Monoclinic Hf2P3I3 from first principles

Hf2P3I3 was derived from Hf2P3Br3 (Pm; itself made from HfTe3 by substitution) by replacing Br by I.

Method
Structure relaxed by PBE+D3(BJ) in the program GPAW.

Computing times, on virtual CPUs of a shared server
Method | k-points | One run
PBE+D3(BJ) (GPAW) | 6×11×4 | 2.2 min on 4 CPUs
SCAN (VASP) | 6×11×4 | not given
One run is the wall time to compute the 8-atom cell from scratch, at fixed geometry with those k-points, plus any analysis of its bands, orbitals and charges, which differs between methods.

A machine-learned potential finds that this structure, once disturbed, distorts and gains at least 51 meV per atom. The density of states is a broadened average over interpolated bands, and can be 20% or more from the value at the Fermi level itself. The formation energy's elemental references include the I2 molecule and orthorhombic P.

Properties
Property | PBE+D3(BJ)
Formation energy (eV/atom) | −0.514
Volume per atom (Å³) | 24.90
Density of states at E_F (states/eV per atom) | 0.36

It has no band gap in PBE+D3(BJ), and the states at the Fermi level are mainly Hf d and P p.

Structure
The crystal is monoclinic (Pm). Its primitive cell in extended XYZ format, in Å:
8
Lattice="5.6092 0 0.6294 0 3.5632 0 -0.2762 0 9.936" pbc="T T T"
P 2.179 1.782 8.001
P 1.305 0 9.449
P 0.091 0 3.029
I 2.826 0 3.74
I 4.425 1.782 0.97
I 5.113 1.782 6.643
Hf 1.42 1.782 1.811
Hf 3.972 0 8.617